Crystal record: Fe2PtSi (F-43m)

Fe2PtSi was derived from Fe2CoGe (F-43m) by replacing Ge by Sn, then replacing Co by Pt, then replacing Sn by Si.

Structure relaxed by r2SCAN in our DFT code. Relaxed separately: the hybrid HSE06 (our DFT code), PBEsol (VASP) and the machine-learned potential MACE-MPA-0.

Computing times, on virtual CPUs of a shared AMD EPYC server
Method | k-points | One run
r2SCAN (our DFT code) | 11×11×11 | 42 s on 1 CPU
r2SCAN (VASP) | 11×11×11 | not given
PBEsol (VASP) | 11×11×11 | not given
r2SCAN+SOC (VASP) | 11×11×11 | not given
r2SCAN (our DFT code, second run) | 11×11×11 | 28 s on 1 CPU
TASK (VASP) | 11×11×11 | not given
HSE06 (our DFT code) | 9×9×9 | 45 s on 6 CPUs
HSE12 (our DFT code) | 9×9×9 | 42 s on 6 CPUs
RPA@PBEsol (VASP) | n/a | not given
MACE-MPA-0 | n/a | under 1 s on 1 CPU
PBEsol+DMFT (w2dynamics) | 18×18×18 | not given
One run is the wall time to compute the 4-atom cell from scratch, at fixed geometry with those k-points, plus any analysis of its bands, orbitals and charges, which differs between methods. The RPA's time for a cell covers about twenty starts of its program, on the primitive cell and several k-meshes, which count as one run. DMFT's k-points and times are for primitive cells, which can have fewer atoms, and one run covers its bands and all the iterations of its loop.

r2SCAN tends to overstate a metal's moments. The Fermi velocity is from interpolated bands, which at times puts it 10 to 20% too low. HSE06 tends to make a metal's bands too wide and its moments too large, so a GGA is often nearer to measurement. The density of states is a broadened average over interpolated bands, and can be 20% or more from the value at the Fermi level itself. Bulk Fe2PtSi was computed with parallel spins. At its relaxed geometry under PBEsol, the lower of two antiparallel starts ends about 100 meV per magnetic atom higher, and no other order was tried.

The crystal is cubic (F-43m). Its primitive cell in POSCAR format:
Fe2PtSi
1.0
0 2.9392 2.9392
2.9392 0 2.9392
2.9392 2.9392 0
Fe Pt Si
2 1 1
Direct
0 0 0
0.75 0.75 0.75
0.5 0.5 0.5
0.25 0.25 0.25

Property | r2SCAN | HSE06 | PBEsol | MACE-MPA-0
Formation energy (eV/atom) | −0.314 | −0.413 | −0.310 | −0.253
Spin moment per atom (μB) | 1.39 | 1.50 | 1.24 | n/a
Volume per atom (Å³) | 12.70 | 12.88 | 12.31 | 12.87
Bulk modulus (GPa) | n/a | 201 | n/a | 193
Density of states at E_F (states/eV per atom) | 0.36 | 0.19 | 0.77 | n/a
Shear modulus (GPa) | n/a | 65 | n/a | 33
Highest phonon at Γ (cm⁻¹) | 265 | 257 | 276 | 248
Mean Fermi velocity (10⁵ m/s) | 5.9 | n/a | 3.5 | n/a

It has no band gap in r2SCAN, and the states at the Fermi level are mainly Fe d and Pt d. It has none in HSE06 or HSE12 either. Dynamical mean-field theory (PBEsol+DMFT in w2dynamics; U = 6.6 eV and J = 0.82 eV on Fe d) describes the paramagnet at 600 K. Such results depend on U and J. The paramagnet is a bad metal, in which d electrons of Fe scatter too strongly to form quasiparticles, so it has no mass enhancement. It has unscreened d moments of up to 2.5 μB.

At 0 K, r2SCAN finds no imaginary vibration at the zone centre. The RPA's numerical error is about 5 meV per atom in a crystal with a clear gap and 15 in one without (40 in a magnetic metal), or at times three times that, so it doesn't resolve smaller differences. Its formation energies count from magnetic elements whose own energies can be 0.1 to 0.2 eV per atom off. In RPA@PBEsol (VASP), at the r2SCAN geometry and so with some strain energy, this crystal's formation energy from the elements is −0.288 eV/atom.